Relaxed structures: ScInGa2O6

Hydrostatic pressure was applied to ScInGa2O6. The atoms and the lattice relaxed at each pressure.

ScInGa2O6 (P3m1), relaxed in PBE (SIESTA):
{"group": "P3m1", "cell": {"a": 3.36, "c": 12.322}, "sites": [["Ga", "1a", 0, 0, 0.0084], ["Ga", "1c", "2/3", "1/3", 0.2435], ["In", "1a", 0, 0, 0.4927], ["O", "1a", 0, 0, 0.2427], ["O", "1a", 0, 0, 0.7562], ["O", "1b", "1/3", "2/3", 0.5823], ["O", "1b", "1/3", "2/3", 0.9309], ["O", "1c", "2/3", "1/3", 0.0811], ["O", "1c", "2/3", "1/3", 0.4054], ["Sc", "1b", "1/3", "2/3", 0.7568]]}

ScInGa2O6 (P3m1), at 2 GPa, relaxed in PBEsol (VASP):
{"group": "P3m1", "cell": {"a": 3.304, "c": 12.102}, "sites": [["Ga", "1a", 0, 0, 0.0087], ["Ga", "1c", "2/3", "1/3", 0.2434], ["In", "1a", 0, 0, 0.4925], ["O", "1a", 0, 0, 0.2426], ["O", "1a", 0, 0, 0.756], ["O", "1b", "1/3", "2/3", 0.5816], ["O", "1b", "1/3", "2/3", 0.932], ["O", "1c", "2/3", "1/3", 0.0812], ["O", "1c", "2/3", "1/3", 0.405], ["Sc", "1b", "1/3", "2/3", 0.757]]}

ScInGa2O6 (P3m1), at 2 GPa, relaxed in PBE (SIESTA):
{"group": "P3m1", "cell": {"a": 3.349, "c": 12.263}, "sites": [["Ga", "1a", 0, 0, 0.0082], ["Ga", "1c", "2/3", "1/3", 0.2434], ["In", "1a", 0, 0, 0.4927], ["O", "1a", 0, 0, 0.2428], ["O", "1a", 0, 0, 0.7563], ["O", "1b", "1/3", "2/3", 0.5825], ["O", "1b", "1/3", "2/3", 0.931], ["O", "1c", "2/3", "1/3", 0.081], ["O", "1c", "2/3", "1/3", 0.4054], ["Sc", "1b", "1/3", "2/3", 0.7568]]}

ScInGa2O6 (P3m1), at 4 GPa, relaxed in PBEsol (VASP):
{"group": "P3m1", "cell": {"a": 3.294, "c": 12.049}, "sites": [["Ga", "1a", 0, 0, 0.0086], ["Ga", "1c", "2/3", "1/3", 0.2433], ["In", "1a", 0, 0, 0.4926], ["O", "1a", 0, 0, 0.2426], ["O", "1a", 0, 0, 0.7561], ["O", "1b", "1/3", "2/3", 0.5818], ["O", "1b", "1/3", "2/3", 0.9321], ["O", "1c", "2/3", "1/3", 0.081], ["O", "1c", "2/3", "1/3", 0.405], ["Sc", "1b", "1/3", "2/3", 0.757]]}

ScInGa2O6 (P3m1), at 4 GPa, relaxed in PBE (SIESTA):
{"group": "P3m1", "cell": {"a": 3.337, "c": 12.208}, "sites": [["Ga", "1a", 0, 0, 0.008], ["Ga", "1c", "2/3", "1/3", 0.2433], ["In", "1a", 0, 0, 0.4929], ["O", "1a", 0, 0, 0.2427], ["O", "1a", 0, 0, 0.7563], ["O", "1b", "1/3", "2/3", 0.5827], ["O", "1b", "1/3", "2/3", 0.9309], ["O", "1c", "2/3", "1/3", 0.0808], ["O", "1c", "2/3", "1/3", 0.4054], ["Sc", "1b", "1/3", "2/3", 0.7569]]}

ScInGa2O6 (P3m1), at 6 GPa, relaxed in PBEsol (VASP):
{"group": "P3m1", "cell": {"a": 3.284, "c": 12.0}, "sites": [["Ga", "1a", 0, 0, 0.0085], ["Ga", "1c", "2/3", "1/3", 0.2432], ["In", "1a", 0, 0, 0.4926], ["O", "1a", 0, 0, 0.2425], ["O", "1a", 0, 0, 0.7561], ["O", "1b", "1/3", "2/3", 0.5819], ["O", "1b", "1/3", "2/3", 0.9321], ["O", "1c", "2/3", "1/3", 0.0809], ["O", "1c", "2/3", "1/3", 0.405], ["Sc", "1b", "1/3", "2/3", 0.7571]]}

ScInGa2O6 (P3m1), at 6 GPa, relaxed in PBE (SIESTA):
{"group": "P3m1", "cell": {"a": 3.326, "c": 12.153}, "sites": [["Ga", "1a", 0, 0, 0.0081], ["Ga", "1c", "2/3", "1/3", 0.2433], ["In", "1a", 0, 0, 0.4931], ["O", "1a", 0, 0, 0.2425], ["O", "1a", 0, 0, 0.7563], ["O", "1b", "1/3", "2/3", 0.5828], ["O", "1b", "1/3", "2/3", 0.931], ["O", "1c", "2/3", "1/3", 0.0806], ["O", "1c", "2/3", "1/3", 0.4054], ["Sc", "1b", "1/3", "2/3", 0.757]]}
